Monoclinic Mg5MnSe2Te4 from first principles

Mg5MnSe2Te4 was modelled from Cd5MnSe2Te4 (Cm; itself made from CdTe by substitution) by replacing Cd by Mg.

How was it computed?
We optimised the atoms and lattice with plane-wave PBE in VASP, keeping the symmetry. For comparison we relaxed it with the machine-learned potential MACE-MPA-0.

Computing times, on virtual CPUs of a shared server
Method | k-points | One run
PBE (VASP) | 5×5×5 | 4.2 min on 8 CPUs
MACE-MPA-0 | n/a | under 1 s on 1 CPU
One run is the wall time to compute the 12-atom cell from scratch, at fixed geometry with those k-points, plus any analysis of its bands, orbitals and charges, which differs between methods.

Spin-orbit coupling is left out of the properties listed below, though the crystal holds Te. The formation energy's elemental references include antiferromagnetic fcc Mn. The spins were started parallel, and another order may lie lower.

Where are the atoms?
{"space_group": "Cm (No. 8)", "abc_angstrom": [7.727, 13.437, 7.244], "angles": [90, 90.05, 90], "sites": [["Mn", "2a", 0.3514, 0, 0.4833], ["Se", "2a", 0.6557, 0, 0.6218], ["Se", "2a", 0.3393, 0, 0.1306], ["Mg", "2a", 0.6463, 0, 0.9828], ["Mg", "4b", 0.3237, 0.3423, 0.5107], ["Mg", "4b", 0.1765, 0.1567, 0.011], ["Te", "4b", 0.3294, 0.3362, 0.1225], ["Te", "4b", 0.174, 0.1603, 0.6216]]}

What does the calculation predict?
Band gap (eV): PBE gives 1.71
Formation energy (eV/atom): PBE gives −0.864, MACE-MPA-0 gives −0.894
Spin moment per atom (μB): PBE gives 0.42
Volume per atom (Å³): PBE gives 31.34, MACE-MPA-0 gives 31.73

In PBE the valence edge is mainly Te p and Se p; the conduction edge is mainly Mn d. Local-orbital PBE in the program CP2K has no result, as it failed a test of convergence.

What is known of its stability?
At 0 K, MACE-MPA-0 finds no imaginary vibration at the zone centre.